Relaxed structures: Mo2SeTe3

In Mo2SeTe3, every Mo atom was replaced by Ti, W or Re. Each began in the structure of Mo2SeTe3, and the atoms and the lattice relaxed within its symmetry.

Mo2SeTe3 (P21/m), relaxed in optB88-vdW (CP2K):
{"group": "P2_1/m", "cell": {"a": 6.372, "b": 3.493, "c": 14.212, "beta": 96.86}, "sites": [["Mo", "2e", 0.1782, 0.25, 0.0084], ["Mo", "2e", 0.3222, 0.75, 0.507], ["Se", "2e", 0.1121, 0.75, 0.1323], ["Te", "2e", 0.0433, 0.25, 0.3922], ["Te", "2e", 0.3981, 0.75, 0.8926], ["Te", "2e", 0.4597, 0.25, 0.649]]}

Ti2SeTe3 (P21/m), relaxed in rev-vdW-DF2 (VASP):
{"group": "P2_1/m", "cell": {"a": 6.406, "b": 3.681, "c": 13.286, "beta": 99.2}, "sites": [["Se", "2e", 0.124, 0.75, 0.1158], ["Te", "2e", 0.038, 0.25, 0.3652], ["Te", "2e", 0.3762, 0.75, 0.8702], ["Te", "2e", 0.4619, 0.25, 0.633], ["Ti", "2e", 0.2332, 0.25, 0.0016], ["Ti", "2e", 0.2485, 0.75, 0.5]]}

Ti2SeTe3 (P21/m), relaxed in optB88-vdW (CP2K):
{"group": "P2_1/m", "cell": {"a": 6.528, "b": 3.753, "c": 13.655, "beta": 99.21}, "sites": [["Se", "2e", 0.1229, 0.75, 0.1113], ["Te", "2e", 0.0397, 0.25, 0.3697], ["Te", "2e", 0.3767, 0.75, 0.8737], ["Te", "2e", 0.4611, 0.25, 0.6289], ["Ti", "2e", 0.2336, 0.25, 0.002], ["Ti", "2e", 0.2488, 0.75, 0.5003]]}

W2SeTe3 (P21/m), relaxed in rev-vdW-DF2 (VASP):
{"group": "P2_1/m", "cell": {"a": 6.266, "b": 3.434, "c": 14.022, "beta": 96.74}, "sites": [["Se", "2e", 0.1119, 0.75, 0.1353], ["Te", "2e", 0.0422, 0.25, 0.392], ["Te", "2e", 0.3983, 0.75, 0.8924], ["Te", "2e", 0.4604, 0.25, 0.6514], ["W", "2e", 0.1782, 0.25, 0.0086], ["W", "2e", 0.3235, 0.75, 0.5073]]}

W2SeTe3 (P21/m), relaxed in optB88-vdW (CP2K):
{"group": "P2_1/m", "cell": {"a": 6.316, "b": 3.502, "c": 14.359, "beta": 96.29}, "sites": [["Se", "2e", 0.1119, 0.75, 0.1321], ["Te", "2e", 0.0468, 0.25, 0.3941], ["Te", "2e", 0.3983, 0.75, 0.8938], ["Te", "2e", 0.4563, 0.25, 0.6491], ["W", "2e", 0.1763, 0.25, 0.0084], ["W", "2e", 0.3256, 0.75, 0.5075]]}

Re2SeTe3 (P21/m), unstable to distortion according to a learned potential, relaxed in rev-vdW-DF2 (VASP):
{"group": "P2_1/m", "cell": {"a": 6.24, "b": 3.401, "c": 13.933, "beta": 98.11}, "sites": [["Re", "2e", 0.1846, 0.25, 0.0054], ["Re", "2e", 0.315, 0.75, 0.5043], ["Se", "2e", 0.1081, 0.75, 0.1324], ["Te", "2e", 0.034, 0.25, 0.3912], ["Te", "2e", 0.3944, 0.75, 0.8928], ["Te", "2e", 0.4754, 0.25, 0.6474]]}

Re2SeTe3 (P21/m), unstable to distortion according to a learned potential, relaxed in optB88-vdW (CP2K):
{"group": "P2_1/m", "cell": {"a": 6.257, "b": 3.523, "c": 14.134, "beta": 96.99}, "sites": [["Re", "2e", 0.18, 0.25, 0.0055], ["Re", "2e", 0.318, 0.75, 0.5046], ["Se", "2e", 0.1093, 0.75, 0.1297], ["Te", "2e", 0.0434, 0.25, 0.3929], ["Te", "2e", 0.3945, 0.75, 0.8944], ["Te", "2e", 0.4644, 0.25, 0.646]]}

Ti2SeTe3 (P21/m), held on the lattice of Mo2SeTe3, relaxed in r2SCAN+D3(BJ) (VASP):
{"group": "P2_1/m", "cell": {"a": 6.296, "b": 3.414, "c": 13.889, "beta": 97.35}, "sites": [["Se", "2e", 0.1126, 0.75, 0.1138], ["Te", "2e", 0.0416, 0.25, 0.3669], ["Te", "2e", 0.3853, 0.75, 0.8708], ["Te", "2e", 0.4591, 0.25, 0.6314], ["Ti", "2e", 0.236, 0.25, 0.0016], ["Ti", "2e", 0.2489, 0.75, 0.5002]]}

Ti2SeTe3 (P21/m), held on the lattice of Mo2SeTe3, relaxed in rev-vdW-DF2 (VASP):
{"group": "P2_1/m", "cell": {"a": 6.319, "b": 3.401, "c": 13.875, "beta": 97.37}, "sites": [["Se", "2e", 0.1125, 0.75, 0.116], ["Te", "2e", 0.0402, 0.25, 0.3651], ["Te", "2e", 0.385, 0.75, 0.8687], ["Te", "2e", 0.4606, 0.25, 0.6328], ["Ti", "2e", 0.234, 0.25, 0.0019], ["Ti", "2e", 0.2485, 0.75, 0.5002]]}

Ti2SeTe3 (P21/m), held on the lattice of Mo2SeTe3, relaxed in optB88-vdW (CP2K):
{"group": "P2_1/m", "cell": {"a": 6.372, "b": 3.494, "c": 14.211, "beta": 96.85}, "sites": [["Se", "2e", 0.1114, 0.75, 0.1116], ["Te", "2e", 0.0448, 0.25, 0.3692], ["Te", "2e", 0.3875, 0.75, 0.873], ["Te", "2e", 0.4557, 0.25, 0.6289], ["Ti", "2e", 0.2352, 0.25, 0.0016], ["Ti", "2e", 0.2488, 0.75, 0.5001]]}
